Cu2GaAl2 (P3m1)

Cu2GaAl2 was built from Ni2GaAl2 (P3m1; itself made from Al3Ni2 by substitution) by replacing Ni by Cu.

Structure relaxed by PBEsol in the program VASP. Relaxed separately: the machine-learned potential PET-OMat-S.

Computing times, on virtual CPUs of a shared server
Method | k-points | One run
PBEsol (VASP) | 10×10×7 | 2.5 min on 1 CPU
PET-OMat-S | n/a | under 1 s on 1 CPU
One run is the wall time to compute the 5-atom cell from scratch, at fixed geometry with those k-points, plus any analysis of its bands, orbitals and charges, which differs between methods.

The density of states is a broadened average over interpolated bands, and can be 20% or more from the value at the Fermi level itself.

Property | PBEsol | PET-OMat-S
Formation energy (eV/atom) | −0.135 | −0.131
Volume per atom (Å³) | 14.55 | 15.04
Bulk modulus (GPa) | n/a | 93
Density of states at E_F (states/eV per atom) | 0.31 | n/a

It has no band gap in PBEsol.

At 0 K, PET-OMat-S finds no imaginary vibration in a supercell of 40 atoms.

The crystal is trigonal, P3m1 (No. 156), with a = 4.110 Å, c = 4.973 Å. Its sites are Al 1a (0, 0, 0.002), 1c (2/3, 1/3, 0.355); Cu 1b (1/3, 2/3, 0.151), 1c (2/3, 1/3, 0.848); Ga 1b (1/3, 2/3, 0.643).